Relaxed structures: Be3ZnO3Se

One point defect at a time was put into Be3ZnO3Se: Zn vacancy; Zn interstitial. The perfect cell has 32 atoms. Its lattice was held, and the atoms relaxed.

A neutral Zn vacancy in Be3ZnO3Se (Pm), 32-atom cell, relaxed in PBEsol (VASP):
31
Lattice="-4.914 0 -5.1753 5.3876 0 -5.6052 5.1508 -6.2652 -0.2149" pbc="T T T"
O 4.535 -4.699 -9.648
Be 1.033 -1.527 -9.498
O 6.452 -6.254 -9.179
Be 4.551 -6.217 -9.091
Be 4.551 -3.181 -9.091
O 1.27 -3.089 -8.86
Be 7.513 -6.193 -8.057
O 3.793 -3.055 -7.677
Be 2.223 -3.088 -7.612
O -1.358 -0.078 -7.462
Zn 4.143 -4.699 -6.487
Zn 4.292 -1.43 -6.53
Se 6.698 -4.699 -6.419
Zn -0.859 -1.702 -6.315
Se 1.593 -4.699 -6.222
Se 1.589 -1.301 -6.189
O 4.36 -1.515 -4.504
O 4.408 -4.699 -4.442
O -0.791 -1.618 -4.289
Be 0.694 -4.699 -4.203
Be 5.98 -4.699 -4.236
Be 0.796 -1.605 -4.107
Be 4.415 -3.129 -3.738
O 1.064 -3.144 -3.573
Be -0.736 -0.004 -3.523
O 1.033 -0.044 -3.47
Be 2.126 -3.205 -2.452
O 3.609 -3.063 -2.434
O -1.542 -0.07 -2.219
Be 1.986 -0.044 -2.222
Se 1.352 -1.832 -0.798

A neutral Zn interstitial in Be3ZnO3Se (Pm), 32-atom cell, relaxed in PBEsol (VASP):
33
Lattice="-4.914 0 -5.1753 5.3876 0 -5.6052 5.1508 -6.2652 -0.2149" pbc="T T T"
O 4.887 -4.858 -9.662
Be 1.216 -1.358 -9.57
Be 4.261 -6.254 -9.418
O 6.959 -6.218 -9.342
O 1.857 -2.729 -9.064
Be 4.458 -3.553 -8.907
O 3.473 -6.202 -8.159
Be 7.643 -6.239 -7.922
Be 2.313 -3.095 -7.615
O 3.913 -3.39 -7.46
Zn 4.343 -1.542 -6.717
Zn -0.547 -0.92 -6.66
Se 1.265 -4.707 -6.63
Se 7.213 -4.716 -6.409
Se 1.767 -1.53 -6.275
Zn 3.855 -4.943 -6.157
Zn -0.844 -3.814 -5.854
Be 6.174 -3.848 -4.74
O 4.52 -1.423 -4.517
Zn -1.787 -0.687 -4.549
O 4.717 -4.198 -4.302
O -0.762 -2.391 -4.346
Be 0.76 -1.915 -4.156
Be 1.073 -4.749 -4.129
O 1.55 -3.286 -3.669
Be 4.224 -2.793 -3.735
O 0.819 -0.391 -3.692
Be 4.903 -5.614 -3.397
Be 1.77 -0.153 -2.518
O -1.392 -0.078 -2.42
Be 2.199 -3.081 -2.27
O 3.738 -2.672 -2.291
Se 1.295 -1.594 -0.992
